W4Co8Ni3Pt (I4/mmm)

This crystal was modelled from VCo2Pt (P4/mmm) by replacing V by W, then replacing 75% of the Pt by Ni in an ordered pattern.

How was it computed?
We optimised the atoms and lattice with plane-wave r2SCAN in VASP, keeping the symmetry. For comparison we relaxed it with PBEsol (Quantum ESPRESSO) and the machine-learned potential MACE-MPA-0.

Computing times, on virtual CPUs of a shared Intel Xeon server
Method | k-points | One run
r2SCAN (VASP) | 7×7×7 | not given
PBEsol (Quantum ESPRESSO) | 7×7×7 | 5.7 min on 16 CPUs
MACE-MPA-0 | n/a | under 1 s on 1 CPU
One run is the wall time to compute the 16-atom cell from scratch, at fixed geometry with those k-points, plus any analysis of its bands, orbitals and charges, which differs between methods.

The properties listed below are for a state with no moment on Co or Ni. The density of states is a broadened average over interpolated bands, and can be 20% or more from the value at the Fermi level itself.

What does the calculation predict?
Formation energy (eV/atom): r2SCAN gives 0.108, PBEsol gives −0.054, MACE-MPA-0 gives −0.033
Volume per atom (Å³): r2SCAN gives 11.74, PBEsol gives 11.60, MACE-MPA-0 gives 12.05
Bulk modulus (GPa): MACE-MPA-0 gives 263
Density of states within 0.4 eV of E_F (states/eV per atom): r2SCAN gives 0.85, PBEsol gives 0.88

It has no band gap in r2SCAN, and the states at the Fermi level are mainly Co d and W d. The force field EAM has no result, as it relaxes the crystal to another structure.

What is known of its stability?
At 0 K, MACE-MPA-0 finds no imaginary vibration at the zone centre. In r2SCAN it is unstable against its elements.

Where are the atoms?
data_W4Co8Ni3Pt
_symmetry_space_group_name_H-M 'I4/mmm'
_symmetry_Int_Tables_number 139
_cell_length_a 7.325
_cell_length_b 7.325
_cell_length_c 7.003
_cell_angle_alpha 90
_cell_angle_beta 90
_cell_angle_gamma 90
loop_
_atom_site_label
_atom_site_fract_x
_atom_site_fract_y
_atom_site_fract_z
W1 0.2429 0.2429 0
Co1 0 0.2534 0.2463
Ni1 0 0 0
Ni2 0 0.5 0
Pt1 0 0 0.5